Computed properties of Ca2Sb2O2Se3 (C2/m)

The starting structure is a calculated one, made by putting other elements into a structure from the Materials Project or the Crystallography Open Database and relaxing it with the learned potential PET-OMat.

How was it computed?
VASP relaxed the cell in r2SCAN, with PBE PAW potentials (O, Ca_sv, Se, Sb), a 520 eV cutoff, Gaussian smearing of 0.02 eV. That geometry also served for the hybrid HSE06 (VASP). A copy was also relaxed with PBEsol (VASP).

Computing times, on virtual CPUs of a shared Intel Xeon server
Method | k-points | One run
r2SCAN (VASP) | 6×6×6 | 3.2 min on 6 CPUs
PBEsol (VASP) | 6×6×6 | 3.8 min on 2 CPUs
OFR2 (VASP) | 6×6×6 | 98 s on 4 CPUs
SCAN (VASP) | 6×6×6 | 2.9 min on 6 CPUs
HSE06 (VASP) | 4×4×4 | 9.6 min on 16 CPUs
One run is the wall time to compute the 9-atom cell from scratch, at fixed geometry with those k-points, plus any analysis of its bands, orbitals and charges, which differs between methods.

A machine-learned potential finds that this structure, once disturbed, distorts and gains at least 16 meV per atom. Spin-orbit coupling is left out of the properties listed below, though the crystal holds Sb. Optical values are for the mean permittivity over polarisations, from direct transitions, broadened by 0.1 eV or more, and lack excitons, local fields and phonons. They have a k-mesh of their own (8×8×8), which can leave them a few per cent off. For HSE06 they come from the transitions of r2SCAN, all moved by the difference between the direct gaps, which can jump by a few tenths of an eV where that gap changes its k-point or its bands. The onset of absorption is not the band gap. In tests on known crystals, it was typically 23% too low in PBEsol and 8% too low in r2SCAN, but 9% too high with the hybrid HSE06.

Where are the atoms?
The crystal is monoclinic (C2/m). Its primitive cell in POSCAR format:
Ca2Sb2O2Se3
1.0
0 -3.927 0
-6.4896 1.9635 0
-1.5843 1.9635 -7.7941
O Ca Se Sb
2 2 3 2
Direct
0.6867 0.0217 0.3516
0.3133 0.9783 0.6484
0.8881 0.1771 0.5991
0.1119 0.8229 0.4009
0 0 0
0.6242 0.5509 0.6975
0.3758 0.4491 0.3025
0.6947 0.2467 0.1426
0.3053 0.7533 0.8574

What does the calculation predict?
Band gap (eV): r2SCAN gives 0.45, HSE06 gives 0.66, PBEsol gives 0.06
Formation energy (eV/atom): r2SCAN gives −1.660, PBEsol gives −1.543
Volume per atom (Å³): r2SCAN gives 22.07, PBEsol gives 21.34
Onset of strong absorption (10 per μm), in eV: r2SCAN gives 1.52, HSE06 gives 1.67, PBEsol gives 1.26

In r2SCAN the gap is indirect; the valence edge is mainly Se p.

What is known of its stability?
At 0 K, the machine-learned potential SevenNet-l3i5 finds it unstable against strain.